Computed properties of Ti4N4SO (Cm)

Ti4N4SO was derived from Ti2N2O (Cmc21; itself made from Si2N2O by substitution) by replacing 50% of the O by S in an ordered pattern.

VASP relaxed the cell in PBE, with PBE PAW potentials (N, O, S, Ti_sv), a 520 eV cutoff, Gaussian smearing of 0.02 eV. That geometry also served for the hybrid HSE06 (VASP). A copy was also relaxed with the machine-learned potential MACE-MPA-0+D3(BJ).

Computing times, on virtual CPUs of a shared server
Method | k-points | One run
PBE (VASP) | 5×5×5 | 5.1 min on 1 CPU
r2SCAN (VASP) | 5×5×5 | 9.5 min on 1 CPU
HSE06 (VASP) | 3×3×3 | 5.7 min on 8 CPUs
MACE-MPA-0+D3(BJ) | n/a | under 1 s on 1 CPU
One run is the wall time to compute the 10-atom cell from scratch, at fixed geometry with those k-points, plus any analysis of its bands, orbitals and charges, which differs between methods.

The HSE06 k-mesh misses a band edge, which was reached by a step of 0.10 eV along the PBE bands. The formation energy's elemental references include the S8 molecule.

data_Ti4N4SO
_symmetry_space_group_name_H-M 'Cm'
_symmetry_Int_Tables_number 8
_cell_length_a 5.965
_cell_length_b 10.672
_cell_length_c 5.395
_cell_angle_alpha 90
_cell_angle_beta 91.07
_cell_angle_gamma 90
loop_
_atom_site_label
_atom_site_fract_x
_atom_site_fract_y
_atom_site_fract_z
N1 0.405 0.2662 0.3849
N2 0.1375 0.2025 0.8831
S1 0.6875 0 0.7829
O1 0.192 0 0.2889
Ti1 0.3509 0.3084 0.7224
Ti2 0.1669 0.1686 0.231

Property | PBE | HSE06 | MACE-MPA-0+D3(BJ)
Band gap (eV) | 1.78 | 2.78 | n/a
Formation energy (eV/atom) | −1.549 | n/a | −1.550
Volume per atom (Å³) | 17.17 | n/a | 16.76
Mean static permittivity | 13.4 | n/a | n/a

In PBE the gap is indirect; the valence edge is mainly S p and N p; the conduction edge is mainly Ti d.

At 0 K, PBE finds no imaginary vibration at the zone centre.